Relaxed structures: Ru3Co

Films of Ru3Co with (100) faces were cut to different thicknesses. Each has the bulk's composition, and bare surfaces. Indices refer to the conventional cell of the ordered crystal (Imm2). On the hexagonal axes of the simpler crystal in which Co and Ru aren't told apart, (100) is of the type {11-20}. The in-plane lattice was held at the bulk's, and all atoms relaxed.

The (100) surface of Ru3Co (Imm2), 4.0 Å film, spin-polarized, relaxed in PBEsol (Quantum ESPRESSO):
12
Lattice="8.3157 0 0 0 4.5458 0 0 0 15.66" pbc="T T F"
Ru 2.129 0.665 6.605
Ru 6.187 0.665 6.605
Ru 4.158 3.906 6.631
Co 0 3.865 6.653
Ru 0 1.541 7.83
Co 4.158 1.682 7.83
Ru 1.996 2.925 7.83
Ru 6.32 2.925 7.83
Co 0 3.865 9.007
Ru 4.158 3.906 9.029
Ru 2.129 0.665 9.055
Ru 6.187 0.665 9.055

The (100) surface of Ru3Co (Imm2), 5.3 Å film, spin-polarized, relaxed in PBEsol (Quantum ESPRESSO):
16
Lattice="8.3157 0 0 0 4.5458 0 0 0 16.9899" pbc="T T F"
Ru 2.174 0.702 6.602
Ru 6.141 0.702 6.602
Ru 4.158 3.805 6.636
Co 0 3.895 6.676
Ru 0 1.539 7.803
Ru 2.019 2.982 7.811
Ru 6.297 2.982 7.811
Co 4.158 1.576 7.875
Co 0 3.849 9.115
Ru 2.139 0.71 9.179
Ru 6.176 0.71 9.179
Ru 4.158 3.811 9.187
Co 4.158 1.622 10.314
Ru 0 1.533 10.354
Ru 1.983 2.974 10.388
Ru 6.332 2.974 10.388

The (100) surface of Ru3Co (Imm2), 8.0 Å film, spin-polarized, relaxed in PBEsol (Quantum ESPRESSO):
24
Lattice="8.3157 0 0 0 4.5458 0 0 0 19.6499" pbc="T T F"
Ru 2.265 0.771 6.592
Ru 6.051 0.771 6.592
Ru 4.158 3.656 6.588
Co 0 3.865 6.708
Ru 0 1.511 7.775
Ru 2.04 3.014 7.797
Ru 6.276 3.014 7.797
Co 4.158 1.574 7.995
Ru 2.111 0.765 9.153
Ru 6.205 0.765 9.153
Co 0 3.791 9.163
Ru 4.158 3.78 9.171
Ru 0 1.507 10.479
Co 4.158 1.518 10.487
Ru 2.047 3.037 10.497
Ru 6.269 3.037 10.497
Co 0 3.847 11.654
Ru 2.118 0.741 11.852
Ru 6.198 0.741 11.852
Ru 4.158 3.784 11.875
Co 4.158 1.592 12.941
Ru 0 1.383 13.061
Ru 1.893 3.044 13.058
Ru 6.423 3.044 13.058
